Relaxed structures: Sn2GeSi2

In Sn2GeSi2, one Ge atom in 6 was replaced by As or In. All runs used one cell of 30 atoms, in which the atoms and the lattice relaxed.

Sn2GeSi2 (P-1), relaxed in r2SCAN:
{"group": "P-1", "cell": {"a": 4.178, "b": 5.967, "c": 11.031, "alpha": 105.1, "beta": 100.91, "gamma": 90.01}, "sites": [["Ge", "2i", 0.1489, 0.7913, 0.2979], ["Si", "2i", 0.3593, 0.9974, 0.7185], ["Si", "2i", 0.4509, 0.8532, 0.9017], ["Sn", "2i", 0.0536, 0.4084, 0.1073], ["Sn", "2i", 0.2555, 0.6554, 0.511]]}

As substituting for Ge in Sn2GeSi2 (P-1), 1 in 6, relaxed in r2SCAN:
30
Lattice="-1.5839 -4.2374 5.7189 1.5839 -8.4683 -5.7141 9.2116 2.1151 5.746" pbc="T T T"
Sn 2.111 -8.47 -3.407
Ge 3.534 -8.475 -1.174
Ge 3.55 -4.226 -1.184
Si 3.034 -10.59 0.013
Si 3.052 -6.35 -0.003
Si 3.037 -2.117 0.008
Si 0.825 -10.579 0.841
Si 0.842 -6.354 0.842
Si 0.829 -2.129 0.843
As 7.258 -6.358 1.198
Sn 4.732 -10.602 1.99
Sn 4.696 -6.352 2.027
Sn 4.729 -2.111 1.984
Sn 0.514 -8.465 2.327
Sn 0.512 -4.24 2.333
Sn 8.727 -6.357 3.447
Sn 8.692 -2.105 3.413
Sn 4.496 -8.496 3.767
Sn 4.499 -4.211 3.766
Sn 4.473 -0.004 3.762
Ge 1.965 -4.242 4.539
Si 8.365 -8.488 4.905
Si 8.384 -4.22 4.896
Si 8.372 -0.001 4.911
Si 6.183 -4.236 5.742
Si 6.161 -0.065 5.742
Si 6.164 -8.412 5.755
Ge 5.666 -6.326 6.925
Ge 5.667 -2.146 6.923
Sn 7.105 -2.132 9.134

As substituting for Ge in Sn2GeSi2 (P-1), 1 in 6, relaxed in PBEsol:
30
Lattice="-1.5735 -4.222 5.7056 1.574 -8.4311 -5.6959 9.1871 2.1039 5.7399" pbc="T T T"
Sn 2.107 -8.433 -3.393
Ge 3.523 -8.44 -1.161
Ge 3.541 -4.208 -1.172
Si 3.018 -10.547 0.013
Si 3.04 -6.323 -0.001
Si 3.023 -2.107 0.008
Si 0.819 -10.534 0.845
Si 0.839 -6.329 0.844
Si 0.824 -2.12 0.843
As 7.232 -6.331 1.208
Sn 4.708 -10.56 1.983
Sn 4.672 -6.328 2.026
Sn 4.706 -2.105 1.981
Sn 0.517 -8.428 2.329
Sn 0.519 -4.223 2.328
Sn 8.663 -2.098 3.416
Sn 8.702 -6.336 3.452
Sn 4.491 -8.467 3.768
Sn 4.496 -4.194 3.769
Sn 4.467 -0.002 3.759
Ge 1.966 -4.227 4.534
Si 8.348 -8.461 4.906
Si 8.367 -4.205 4.895
Si 8.354 0.002 4.906
Si 6.153 -8.391 5.75
Si 6.174 -4.222 5.738
Si 6.15 -0.054 5.731
Ge 5.649 -6.306 6.917
Ge 5.652 -2.133 6.91
Sn 7.092 -2.128 9.114

In substituting for Ge in Sn2GeSi2 (P-1), 1 in 6, relaxed in r2SCAN:
30
Lattice="-1.6142 -4.1692 5.7932 1.6155 -8.3426 -5.7959 9.2993 2.0856 5.7992" pbc="T T T"
Sn 2.151 -8.341 -3.401
Ge 3.612 -8.343 -1.194
Ge 3.572 -4.185 -1.212
Si 3.072 -10.418 0.044
Si 2.986 -6.254 0.01
Si 3.051 -2.095 0.013
Si 0.857 -10.441 0.86
Si 0.788 -6.242 0.858
Si 0.837 -2.087 0.859
In 7.323 -6.254 1.167
Sn 4.683 -6.24 1.946
Sn 4.805 -10.416 2.007
Sn 4.787 -2.109 1.959
Sn 0.518 -8.351 2.354
Sn 0.498 -4.162 2.392
Sn 8.821 -2.112 3.41
Sn 8.852 -6.232 3.468
Sn 4.496 -8.29 3.823
Sn 4.472 -4.185 3.828
Sn 4.534 -0.033 3.825
Ge 1.954 -4.156 4.609
Si 8.508 -8.302 4.949
Si 8.496 -0.039 4.928
Si 8.443 -4.166 4.966
Si 6.279 -8.215 5.718
Si 6.287 -0.126 5.737
Si 6.216 -4.173 5.776
Ge 5.72 -6.225 7.002
Ge 5.721 -2.121 7.008
Sn 7.169 -2.079 9.24

In substituting for Ge in Sn2GeSi2 (P-1), 1 in 6, relaxed in PBEsol:
30
Lattice="-1.6074 -4.1551 5.7736 1.609 -8.3137 -5.7757 9.2719 2.0779 5.7825" pbc="T T T"
Sn 2.149 -8.313 -3.386
Ge 3.608 -8.314 -1.184
Ge 3.566 -4.171 -1.206
Si 3.06 -10.381 0.045
Si 2.968 -6.233 0.003
Si 3.037 -2.089 0.011
Si 0.852 -10.407 0.858
Si 0.78 -6.22 0.856
Si 0.832 -2.08 0.859
In 7.294 -6.233 1.158
Sn 4.662 -6.218 1.933
Sn 4.782 -10.378 2.004
Sn 4.764 -2.104 1.951
Sn 0.522 -8.323 2.346
Sn 0.499 -4.148 2.388
Sn 8.796 -2.106 3.399
Sn 8.824 -6.209 3.451
Sn 4.492 -8.256 3.816
Sn 4.465 -4.174 3.82
Sn 4.531 -0.035 3.818
Ge 1.953 -4.142 4.599
Si 8.487 -8.273 4.932
Si 8.417 -4.153 4.95
Si 8.477 -0.04 4.914
Si 6.268 -8.189 5.706
Si 6.275 -0.124 5.725
Si 6.199 -4.16 5.761
Ge 5.699 -6.205 6.981
Ge 5.699 -2.115 6.987
Sn 7.146 -2.073 9.211
